Relaxed structures: Sn3PbTe4

One point defect at a time was put into Sn3PbTe4: Pb vacancy; Te vacancy (next to 2 Pb and 4 Sn); Sn-on-Te antisite (next to 2 Pb and 4 Sn). The perfect cell has 32 atoms. Its lattice was held, and the atoms relaxed.

A neutral Pb vacancy in Sn3PbTe4 (Pm-3m), 32-atom cell, relaxed in r2SCAN (our DFT code):
{"group": "Im-3m", "cell": {"a": 12.827}, "sites": [["Pb", "6b", 0, 0, 0.5], ["Sn", "24h", 0, 0.2466, 0.2466], ["Te", "8c", 0.25, 0.25, 0.25], ["Te", "12d", 0, 0.25, 0.5], ["Te", "12e", 0, 0, 0.2469]]}

A neutral Pb vacancy in Sn3PbTe4 (Pm-3m), 32-atom cell, relaxed in PBE (VASP):
{"group": "Im-3m", "cell": {"a": 12.901}, "sites": [["Pb", "6b", 0, 0, 0.5], ["Sn", "24h", 0, 0.2468, 0.2468], ["Te", "8c", 0.25, 0.25, 0.25], ["Te", "12d", 0, 0.25, 0.5], ["Te", "12e", 0, 0, 0.2473]]}

A neutral Te vacancy (next to 2 Pb and 4 Sn) in Sn3PbTe4 (Pm-3m), 32-atom cell, relaxed in r2SCAN (our DFT code):
{"group": "I4/mmm", "cell": {"a": 12.827, "c": 12.827}, "sites": [["Pb", "4d", 0, 0.5, 0.25], ["Pb", "4e", 0, 0, 0.2704], ["Sn", "8f", 0.25, 0.25, 0.25], ["Sn", "8i", 0, 0.2474, 0], ["Sn", "8j", 0, 0.2478, 0.5], ["Te", "2a", 0, 0, 0], ["Te", "4c", 0, 0.5, 0], ["Te", "8h", 0.2498, 0.2498, 0], ["Te", "16n", 0, 0.2492, 0.2498]]}

A neutral Te vacancy (next to 2 Pb and 4 Sn) in Sn3PbTe4 (Pm-3m), 32-atom cell, relaxed in PBE (VASP):
{"group": "I4/mmm", "cell": {"a": 12.901, "c": 12.901}, "sites": [["Pb", "4d", 0, 0.5, 0.25], ["Pb", "4e", 0, 0, 0.2677], ["Sn", "8f", 0.25, 0.25, 0.25], ["Sn", "8i", 0, 0.2479, 0], ["Sn", "8j", 0, 0.2476, 0.5], ["Te", "2a", 0, 0, 0], ["Te", "4c", 0, 0.5, 0], ["Te", "8h", 0.25, 0.25, 0], ["Te", "16n", 0, 0.2493, 0.25]]}

A neutral Sn-on-Te antisite (next to 2 Pb and 4 Sn) in Sn3PbTe4 (Pm-3m), 32-atom cell, relaxed in r2SCAN (our DFT code):
{"group": "I4/mmm", "cell": {"a": 12.827, "c": 12.827}, "sites": [["Pb", "4d", 0, 0.5, 0.25], ["Pb", "4e", 0, 0, 0.256], ["Sn", "2b", 0, 0, 0.5], ["Sn", "8f", 0.25, 0.25, 0.25], ["Sn", "8i", 0, 0.2506, 0], ["Sn", "8j", 0, 0.2412, 0.5], ["Te", "2a", 0, 0, 0], ["Te", "4c", 0, 0.5, 0], ["Te", "8h", 0.2498, 0.2498, 0.5], ["Te", "16n", 0, 0.2501, 0.2498]]}

A neutral Sn-on-Te antisite (next to 2 Pb and 4 Sn) in Sn3PbTe4 (Pm-3m), 32-atom cell, relaxed in PBE (VASP):
{"group": "I4/mmm", "cell": {"a": 12.901, "c": 12.901}, "sites": [["Pb", "4d", 0, 0.5, 0.25], ["Pb", "4e", 0, 0, 0.2547], ["Sn", "2b", 0, 0, 0.5], ["Sn", "8f", 0.25, 0.25, 0.25], ["Sn", "8i", 0, 0.2499, 0], ["Sn", "8j", 0, 0.2437, 0.5], ["Te", "2a", 0, 0, 0], ["Te", "4c", 0, 0.5, 0], ["Te", "8h", 0.2499, 0.2499, 0], ["Te", "16n", 0, 0.2502, 0.2496]]}

A neutral Sn-on-Te antisite (next to 2 Pb and 4 Sn) in Sn3PbTe4 (Pm-3m), 32-atom cell, relaxed in PBEsol (our DFT code):
{"group": "I4/mmm", "cell": {"a": 12.642, "c": 12.642}, "sites": [["Pb", "4d", 0, 0.5, 0.25], ["Pb", "4e", 0, 0, 0.2553], ["Sn", "2b", 0, 0, 0.5], ["Sn", "8f", 0.25, 0.25, 0.25], ["Sn", "8i", 0, 0.2503, 0], ["Sn", "8j", 0, 0.2429, 0.5], ["Te", "2a", 0, 0, 0], ["Te", "4c", 0, 0.5, 0], ["Te", "8h", 0.25, 0.25, 0.5], ["Te", "16n", 0, 0.2501, 0.2497]]}
